Relaxed structures: Cd4HgSSe4

Films of Cd4HgSSe4 with (100) faces were cut to different thicknesses. Each has the bulk's composition, and bare surfaces. Indices refer to the conventional cell of the ordered crystal (Imm2). On the tetragonal axes of the simpler crystal in which S and Se aren't told apart, (100) is of the type {100}. The in-plane lattice was held at the bulk's, and all atoms relaxed.

Cd4HgSSe4 (Imm2), relaxed in HSE06:
{"group": "Imm2", "cell": {"a": 4.316, "b": 4.317, "c": 30.437}, "sites": [["Cd", "2a", 0, 0, 0.2017], ["Cd", "2a", 0, 0, 0.3964], ["Cd", "2a", 0, 0, 0.5998], ["Cd", "2a", 0, 0, 0.998], ["Hg", "2a", 0, 0, 0.8039], ["S", "2b", 0, 0.5, 0.3507], ["Se", "2b", 0, 0.5, 0.1508], ["Se", "2b", 0, 0.5, 0.549], ["Se", "2b", 0, 0.5, 0.7525], ["Se", "2b", 0, 0.5, 0.9472]]}

The (100) surface of Cd4HgSSe4 (Imm2), 4.3 Å film, relaxed in HSE06:
20
Lattice="4.3165 0 0 0 30.4375 0 0 0 15.1385" pbc="T T F"
Se 0 4.337 6.237
Se 0 16.565 6.211
Se 0 22.514 6.177
Se 0 28.785 6.255
S 0 10.387 6.633
Cd 2.158 27.634 7.113
Cd 2.158 3.262 7.206
Cd 2.158 15.479 7.164
Cd 2.158 21.476 7.188
Hg 2.158 9.359 7.407
Hg 0 24.577 7.731
Cd 0 18.481 7.932
Cd 0 0.26 7.974
Cd 0 6.257 7.951
Cd 0 12.416 8.026
S 2.158 25.605 8.505
Se 2.158 1.346 8.927
Se 2.158 13.566 8.884
Se 2.158 19.556 8.901
Se 2.158 7.296 8.962

The (100) surface of Cd4HgSSe4 (Imm2), 4.3 Å film, relaxed in PBEsol:
20
Lattice="4.2777 0 0 0 30.1099 0 0 0 15.1385" pbc="T T F"
Se 0 4.275 6.219
Se 0 16.386 6.191
Se 0 22.268 6.187
Se 0 28.475 6.252
S 0 10.283 6.592
Cd 2.139 27.343 7.146
Cd 2.139 3.225 7.226
Cd 2.139 15.322 7.178
Cd 2.139 21.236 7.214
Hg 2.139 9.264 7.394
Hg 0 24.319 7.744
Cd 0 6.181 7.925
Cd 0 18.28 7.912
Cd 0 0.267 7.961
Cd 0 12.288 7.993
S 2.139 25.338 8.546
Se 2.139 1.331 8.947
Se 2.139 13.42 8.886
Se 2.139 19.33 8.919
Se 2.139 7.213 8.952

The (100) surface of Cd4HgSSe4 (Imm2), 4.3 Å film, relaxed in r2SCAN:
20
Lattice="4.3147 0 0 0 30.3697 0 0 0 15.1385" pbc="T T F"
Se 0 4.318 6.223
Se 0 16.528 6.199
Se 0 22.455 6.176
Se 0 28.714 6.257
S 0 10.364 6.597
Cd 2.157 27.576 7.14
Cd 2.157 3.261 7.22
Cd 2.157 15.456 7.175
Cd 2.157 21.43 7.208
Hg 2.157 9.339 7.402
Hg 0 24.524 7.736
Cd 0 6.246 7.93
Cd 0 18.446 7.919
Cd 0 0.271 7.963
Cd 0 12.391 7.998
S 2.157 25.549 8.542
Se 2.157 1.343 8.94
Se 2.157 13.529 8.881
Se 2.157 19.503 8.915
Se 2.157 7.271 8.963

The (100) surface of Cd4HgSSe4 (Imm2), 6.4 Å film, relaxed in HSE06:
30
Lattice="4.3165 0 0 0 30.4375 0 0 0 17.2769" pbc="T T F"
Se 0 4.51 6.326
Se 0 16.787 6.322
Se 0 22.92 6.261
Se 0 28.754 6.327
S 0 10.617 6.455
Cd 2.158 21.629 6.846
Cd 2.158 3.207 6.882
Hg 2.158 9.467 6.919
Cd 2.158 15.486 6.875
Cd 2.158 27.465 6.91
Se 2.158 1.256 8.638
Cd 0 5.838 8.638
Se 2.158 7.449 8.638
Cd 0 11.947 8.638
Se 2.158 13.54 8.638
Cd 0 18.108 8.638
Se 2.158 19.713 8.638
Hg 0 24.126 8.638
S 2.158 25.64 8.638
Cd 0 30.087 8.638
Cd 2.158 3.207 10.395
Hg 2.158 9.467 10.358
Cd 2.158 15.486 10.402
Cd 2.158 21.629 10.431
Cd 2.158 27.465 10.367
S 0 10.617 10.822
Se 0 28.754 10.95
Se 0 4.51 10.951
Se 0 16.787 10.955
Se 0 22.92 11.016

The (100) surface of Cd4HgSSe4 (Imm2), 6.4 Å film, relaxed in PBEsol:
30
Lattice="4.2777 0 0 0 30.1099 0 0 0 17.2769" pbc="T T F"
Se 0 4.463 6.326
Se 0 16.628 6.323
Se 0 22.685 6.252
Se 0 28.449 6.326
S 0 10.521 6.455
Cd 2.139 3.18 6.938
Cd 2.139 15.346 6.931
Cd 2.139 21.414 6.894
Hg 2.139 9.379 6.97
Cd 2.139 27.178 6.962
Se 2.139 1.211 8.638
Cd 0 5.74 8.638
Se 2.139 7.338 8.638
Cd 0 11.801 8.638
Se 2.139 13.382 8.638
Cd 0 17.895 8.638
Se 2.139 19.488 8.638
Hg 0 23.827 8.638
S 2.139 25.336 8.638
Cd 0 29.727 8.638
Cd 2.139 3.18 10.339
Hg 2.139 9.379 10.307
Cd 2.139 15.346 10.346
Cd 2.139 27.178 10.314
Cd 2.139 21.414 10.383
S 0 10.521 10.822
Se 0 4.463 10.951
Se 0 16.628 10.954
Se 0 22.685 11.025
Se 0 28.449 10.951

The (100) surface of Cd4HgSSe4 (Imm2), 6.4 Å film, relaxed in r2SCAN:
30
Lattice="4.3147 0 0 0 30.3697 0 0 0 17.2769" pbc="T T F"
Se 0 22.877 6.236
Se 0 4.495 6.32
Se 0 16.764 6.318
Se 0 28.685 6.32
S 0 10.609 6.444
Cd 2.157 3.202 6.906
Hg 2.157 9.458 6.944
Cd 2.157 15.472 6.901
Cd 2.157 21.6 6.86
Cd 2.157 27.404 6.93
Se 2.157 1.232 8.638
Cd 0 5.802 8.638
Se 2.157 7.411 8.638
Cd 0 11.912 8.638
Se 2.157 13.506 8.638
Cd 0 18.068 8.638
Se 2.157 19.674 8.638
Hg 0 24.03 8.638
S 2.157 25.563 8.638
Cd 0 29.995 8.638
Hg 2.157 9.458 10.332
Cd 2.157 27.404 10.347
Cd 2.157 3.202 10.371
Cd 2.157 15.472 10.376
Cd 2.157 21.6 10.417
S 0 10.609 10.832
Se 0 4.495 10.957
Se 0 16.764 10.959
Se 0 22.877 11.041
Se 0 28.685 10.957

The (100) surface of Cd4HgSSe4 (Imm2), 8.6 Å film, relaxed in HSE06:
40
Lattice="4.3165 0 0 0 30.4375 0 0 0 19.4154" pbc="T T F"
Se 0 4.484 6.163
S 0 10.625 6.332
Se 0 16.748 6.282
Se 0 22.875 6.328
Se 0 28.719 6.317
Cd 2.158 3.285 6.934
Hg 2.158 9.526 6.911
Cd 2.158 15.514 6.999
Cd 2.158 21.657 7.104
Cd 2.158 27.538 7.122
Cd 0 5.999 8.299
Cd 0 12.005 8.44
Cd 0 30.267 8.43
Cd 0 18.171 8.484
Hg 0 24.298 8.521
Se 2.158 7.526 8.605
Se 2.158 1.375 8.7
Se 2.158 13.546 8.7
Se 2.158 19.709 8.817
S 2.158 25.727 8.837
Se 0 4.49 10.599
S 0 10.509 10.578
Se 0 16.593 10.715
Se 0 28.765 10.715
Se 0 22.745 10.811
Cd 2.158 2.952 10.932
Hg 2.158 9.079 10.895
Cd 2.158 15.048 10.986
Cd 2.158 27.224 10.975
Cd 2.158 21.218 11.116
Cd 0 6.438 12.311
Cd 0 12.32 12.294
Cd 0 0.295 12.416
Cd 0 18.504 12.482
Hg 0 24.744 12.504
Se 2.158 1.53 13.134
Se 2.158 7.656 13.087
Se 2.158 13.5 13.098
S 2.158 25.844 13.083
Se 2.158 19.702 13.252

The (100) surface of Cd4HgSSe4 (Imm2), 8.6 Å film, relaxed in PBEsol:
40
Lattice="4.2777 0 0 0 30.1099 0 0 0 19.4154" pbc="T T F"
Se 0 4.439 6.18
S 0 10.518 6.345
Se 0 16.563 6.286
Se 0 22.625 6.322
Se 0 28.42 6.326
Cd 2.139 3.274 7.011
Hg 2.139 9.436 6.979
Cd 2.139 15.362 7.068
Cd 2.139 21.442 7.157
Cd 2.139 27.273 7.189
Cd 0 5.917 8.316
Cd 0 29.936 8.435
Cd 0 11.863 8.451
Cd 0 17.965 8.475
Hg 0 24.03 8.512
Se 2.139 7.428 8.641
Se 2.139 1.352 8.734
Se 2.139 13.388 8.729
Se 2.139 19.484 8.83
S 2.139 25.441 8.851
Se 0 4.429 10.586
S 0 10.386 10.565
Se 0 16.407 10.682
Se 0 28.443 10.686
Se 0 22.483 10.774
Cd 2.139 2.91 10.941
Hg 2.139 8.975 10.903
Cd 2.139 14.881 10.981
Cd 2.139 26.918 10.965
Cd 2.139 20.972 11.099
Cd 0 12.218 12.226
Cd 0 0.307 12.348
Cd 0 6.387 12.259
Cd 0 18.329 12.405
Hg 0 24.491 12.436
Se 2.139 1.508 13.13
Se 2.139 7.57 13.094
Se 2.139 13.365 13.089
S 2.139 25.573 13.07
Se 2.139 19.494 13.235

The (100) surface of Cd4HgSSe4 (Imm2), 8.6 Å film, relaxed in r2SCAN:
40
Lattice="4.3147 0 0 0 30.3697 0 0 0 19.4154" pbc="T T F"
Se 0 4.469 6.158
S 0 10.605 6.319
Se 0 16.709 6.273
Se 0 22.814 6.301
Se 0 28.656 6.311
Cd 2.157 3.293 6.971
Hg 2.157 9.515 6.95
Cd 2.157 15.495 7.032
Cd 2.157 21.624 7.133
Cd 2.157 27.496 7.153
Cd 0 5.978 8.294
Cd 0 11.973 8.432
Cd 0 30.195 8.426
Cd 0 18.128 8.473
Hg 0 24.241 8.493
Se 2.157 7.494 8.627
Se 2.157 1.365 8.717
Se 2.157 13.508 8.71
Se 2.157 19.659 8.824
S 2.157 25.667 8.849
Se 0 4.474 10.591
S 0 10.482 10.567
Se 0 16.55 10.698
Se 0 28.693 10.705
Se 0 22.679 10.788
Cd 2.157 2.943 10.943
Hg 2.157 9.056 10.923
Cd 2.157 15.01 10.989
Cd 2.157 27.158 10.984
Cd 2.157 21.163 11.121
Cd 0 6.439 12.283
Cd 0 12.311 12.262
Cd 0 0.31 12.383
Cd 0 18.478 12.445
Hg 0 24.7 12.465
Se 2.157 1.524 13.143
Se 2.157 7.629 13.114
Se 2.157 13.471 13.104
S 2.157 25.79 13.096
Se 2.157 19.653 13.257
